Tetragonal Cu2InGa from first principles

This crystal was modelled from Ir2InGa (P4/mmm) by replacing Ir by Cu.

We optimised the atoms and lattice with plane-wave r2SCAN, keeping the symmetry. For comparison we relaxed it with the hybrid HSE06.

Computing times, on virtual CPUs of a shared AMD EPYC server
Method | k-points | One run
r2SCAN | 13×13×6 | 35 s on 1 CPU
r2SCAN+SOC | 13×13×6 | 62 s on 1 CPU
HSE06 | 11×11×5 | 32 s on 4 CPUs
HSE12s | 11×11×5 | 35 s on 4 CPUs
One run is the wall time to compute the 4-atom cell from scratch, at fixed geometry with those k-points, plus any analysis of its bands, orbitals and charges, which differs between methods.

A machine-learned potential finds that this structure, once disturbed, distorts and gains at least 63 meV per atom. The plasma energy is the unscreened one, from the bands' slopes on the Fermi surface, which was sampled on a fine grid of its own, and not on the k-mesh. It is not the plasmon's energy, which is shifted by transitions between bands. Among metals that have been measured, Drude fits to optical data mostly come within 10% of such values for simple and noble metals. They are up to about 40% lower for transition metals and their compounds, and lower still for strongly correlated ones. The mean over directions is a root mean square. The product ρλ of resistivity and mean free path follows from the Fermi surface alone, which was sampled on a fine grid of its own, and not on the k-mesh. It assumes one mean free path λ for all electrons, and gives neither ρ nor λ by itself. The smaller it is, the less resistivity a thin film's or wire's surfaces add. As a guide to real films it is rough: among metals that have been measured, fits to resistivity against thickness match it for some, and are larger for most, at times tenfold. The mean over directions is a harmonic one. HSE06 tends to make a metal's bands too wide and its moments too large, so a GGA is often nearer to measurement.

{"space_group": "P4/mmm (No. 123)", "abc_angstrom": [3.187, 3.187, 6.035], "angles": [90, 90, 90], "sites": [["Ga", "1d", 0.5, 0.5, 0.5], ["In", "1c", 0.5, 0.5, 0], ["Cu", "2g", 0, 0, 0.2862]]}

Property | Method and value
Formation energy (eV/atom) | r2SCAN gives 0.087, HSE06 gives 0.022
Volume per atom (Å³) | r2SCAN gives 15.32, HSE06 gives 15.86
Drude plasma energy (mean over directions), in eV | r2SCAN gives 8.08
Resistivity times mean free path, ρλ (mean over directions), in 10⁻¹⁶ Ω m² | r2SCAN gives 8.72

It has no band gap in r2SCAN. It has none in HSE06 or HSE12s either.

At 0 K, r2SCAN finds no imaginary vibration at the zone centre, though PBEsol in a DFT program finds almost no stiffness against one strain. In r2SCAN it is unstable against its elements.